Relaxed structures: NbWSe2Te2

In NbWSe2Te2, one W atom in 4 was replaced by In, Sb or Ta. All runs used one cell of 24 atoms, in which the atoms and the lattice relaxed.

NbWSe2Te2 (P-6m2), relaxed in PBE+D3(BJ) (GPAW):
{"group": "P-6m2", "cell": {"a": 3.457, "c": 12.951}, "sites": [["Nb", "1c", "1/3", "2/3", 0], ["Se", "2i", "2/3", "1/3", 0.1283], ["Te", "2h", "1/3", "2/3", 0.358], ["W", "1f", "2/3", "1/3", 0.5]]}

In substituting for W in NbWSe2Te2 (P-6m2), 1 in 4, relaxed in PBE+D3(BJ) (GPAW):
{"group": "P-6m2", "cell": {"a": 6.949, "c": 13.098}, "sites": [["In", "1b", 0, 0, 0.5], ["Nb", "1c", "1/3", "2/3", 0], ["Nb", "3j", 0.3233, 0.1617, 0], ["Se", "2g", 0, 0, 0.1295], ["Se", "6n", 0.5002, 0.0003, 0.1254], ["Te", "2h", "1/3", "2/3", 0.3661], ["Te", "6n", 0.3555, 0.1778, 0.3481], ["W", "3k", 0.5072, 0.0143, 0.5]]}

Sb substituting for W in NbWSe2Te2 (P-6m2), 1 in 4, relaxed in PBE+D3(BJ) (GPAW):
{"group": "P-6m2", "cell": {"a": 6.989, "c": 13.045}, "sites": [["Nb", "1c", "1/3", "2/3", 0], ["Nb", "3j", 0.3252, 0.1626, 0], ["Sb", "1b", 0, 0, 0.5], ["Se", "2g", 0, 0, 0.1287], ["Se", "6n", 0.0004, 0.5002, 0.1254], ["Te", "2h", "1/3", "2/3", 0.3698], ["Te", "6n", 0.3592, 0.1796, 0.3467], ["W", "3k", 0.5126, 0.0253, 0.5]]}

Ta substituting for W in NbWSe2Te2 (P-6m2), 1 in 4, relaxed in PBE+D3(BJ) (GPAW):
{"group": "P-6m2", "cell": {"a": 6.935, "c": 13.008}, "sites": [["Nb", "1c", "1/3", "2/3", 0], ["Nb", "3j", 0.3288, 0.1644, 0], ["Se", "2g", 0, 0, 0.1288], ["Se", "6n", 0.5001, 0.0003, 0.1269], ["Ta", "1b", 0, 0, 0.5], ["Te", "2h", "1/3", "2/3", 0.369], ["Te", "6n", 0.335, 0.1675, 0.3534], ["W", "3k", 0.513, 0.026, 0.5]]}
